Relaxed structures: AlCl3

The amount of Zn in strained AlCl3 was varied, by putting it in place of one Al atom in cells of 32 and 16 atoms. In each cell the atoms and the lattice normal to the strained plane relaxed.

AlCl3 (C2/m), under -1.5% of biaxial strain in the (001) plane, relaxed in PBE+D3(BJ) (GPAW):
{"group": "C2/m", "cell": {"a": 5.846, "b": 10.119, "c": 6.154, "beta": 108.08}, "sites": [["Al", "4g", 0, 0.1666, 0], ["Cl", "4i", 0.2221, 0, 0.2303], ["Cl", "8j", 0.2495, 0.1759, 0.7715]]}

AlCl3 (C2/m), under -1.5% of biaxial strain in the (001) plane, relaxed in PBEsol+D3(BJ) (SIESTA):
{"group": "C2/m", "cell": {"a": 5.846, "b": 10.119, "c": 6.0, "beta": 108.56}, "sites": [["Al", "4g", 0, 0.1666, 0], ["Cl", "4i", 0.226, 0, 0.2376], ["Cl", "8j", 0.2482, 0.175, 0.7646]]}

Zn substituting for Al in AlCl3 (C2/m), under -1.5% of biaxial strain in the (001) plane, 12.5% Zn, spin-polarized, relaxed in PBE+D3(BJ) (GPAW):
32
Lattice="1.9639 -6.7144 -5.8628 -6.7978 -1.6524 -5.8628 7.813 3.4096 -5.843" pbc="T T T"
Cl -1.316 -5.846 -13.068
Cl 1.441 -4.056 -13.056
Cl 4.302 -2.498 -13.105
Cl 1.587 -0.759 -13.034
Al -0.451 -4.152 -11.736
Zn 5.386 -4.144 -11.711
Al 2.492 -2.472 -11.711
Al 8.307 -2.472 -11.707
Al 2.478 0.917 -11.685
Cl -2.336 -7.611 -10.373
Cl 0.42 -5.834 -10.389
Cl -2.345 -4.083 -10.388
Cl 0.556 -2.543 -10.387
Cl 3.339 -0.77 -10.366
Cl 3.419 -4.027 -10.317
Cl 6.478 -2.499 -10.334
Cl 0.597 1.017 -10.346
Cl 2.42 -5.949 -7.19
Cl -0.358 -4.173 -7.202
Cl -3.444 -2.407 -7.189
Cl 2.399 -2.414 -7.192
Cl -0.525 -0.904 -7.204
Cl 5.32 -0.92 -7.213
Cl 2.543 0.803 -7.225
Cl 5.41 2.677 -7.222
Al 0.502 -2.494 -5.858
Al -2.416 -0.808 -5.858
Al 3.432 -0.795 -5.852
Cl 1.38 -4.177 -4.524
Cl -1.388 -2.398 -4.511
Cl 1.527 -0.911 -4.514
Cl 4.323 0.795 -4.474

Zn substituting for Al in AlCl3 (C2/m), under -1.5% of biaxial strain in the (001) plane, 12.5% Zn, spin-polarized, relaxed in PBEsol+D3(BJ) (SIESTA):
32
Lattice="1.9545 -6.7307 -5.696 -6.8072 -1.6686 -5.696 7.8036 3.3934 -5.6384" pbc="T T T"
Cl -1.341 -5.878 -12.725
Cl 1.429 -4.097 -12.702
Cl 4.292 -2.51 -12.743
Cl 1.551 -0.789 -12.663
Al -0.474 -4.181 -11.383
Zn 5.357 -4.17 -11.349
Al 2.477 -2.507 -11.349
Al 8.286 -2.506 -11.326
Al 2.454 0.886 -11.315
Cl -2.358 -7.639 -10.03
Cl 0.413 -5.867 -10.04
Cl -2.37 -4.126 -10.042
Cl 3.386 -4.077 -9.954
Cl 0.527 -2.562 -10.034
Cl 6.45 -2.513 -9.958
Cl 3.331 -0.805 -9.996
Cl 0.571 0.976 -9.965
Cl 2.417 -5.953 -7.017
Cl -0.38 -4.193 -7.031
Cl -3.446 -2.433 -7.019
Cl 2.397 -2.446 -7.013
Cl -0.525 -0.914 -7.028
Cl 5.315 -0.926 -7.037
Cl 2.512 0.786 -7.043
Cl 5.409 2.644 -7.017
Al 0.498 -2.514 -5.682
Al -2.42 -0.828 -5.682
Al 3.424 -0.808 -5.675
Cl 1.388 -4.192 -4.35
Cl -1.399 -2.426 -4.335
Cl 1.515 -0.914 -4.332
Cl 4.332 0.78 -4.289

Zn substituting for Al in AlCl3 (C2/m), under -1.5% of biaxial strain in the (001) plane, 25% Zn, spin-polarized, relaxed in PBE+D3(BJ) (GPAW):
16
Lattice="-2.9245 -5.0619 0.0032 -3.8667 3.4209 -5.8568 4.895 -1.6411 -5.8568" pbc="T T T"
Cl 0.601 1.002 -10.374
Cl -0.583 -0.835 -7.254
Cl -0.371 -4.24 -7.232
Cl -3.441 -2.4 -7.188
Cl 2.491 -2.377 -7.239
Cl -3.295 0.895 -7.193
Zn 0.501 -2.478 -5.855
Al -2.394 -0.806 -5.855
Al 3.431 -0.795 -5.857
Al -2.403 2.576 -5.857
Cl 1.407 -4.253 -4.471
Cl -1.464 -2.36 -4.457
Cl -4.317 -0.874 -4.518
Cl 1.592 -0.843 -4.479
Cl -1.535 0.898 -4.522
Cl -2.464 -4.303 -1.336

Zn substituting for Al in AlCl3 (C2/m), under -1.5% of biaxial strain in the (001) plane, 25% Zn, spin-polarized, relaxed in PBEsol+D3(BJ) (SIESTA):
16
Lattice="-2.9245 -5.0619 -0.0262 -3.8809 3.3962 -5.6414 4.8807 -1.6658 -5.6414" pbc="T T T"
Cl 0.568 0.949 -9.937
Cl -0.415 -4.277 -7.043
Cl -3.445 -2.433 -6.998
Cl 2.486 -2.441 -7.012
Cl -0.584 -0.84 -7.048
Cl -3.323 0.873 -6.983
Zn 0.478 -2.498 -5.654
Al -2.405 -0.832 -5.654
Al 3.417 -0.82 -5.641
Al -2.424 2.554 -5.641
Cl 1.432 -4.266 -4.297
Cl -1.489 -2.406 -4.261
Cl -4.341 -0.889 -4.326
Cl 1.573 -0.836 -4.266
Cl -1.538 0.868 -4.311
Cl -2.463 -4.298 -1.371
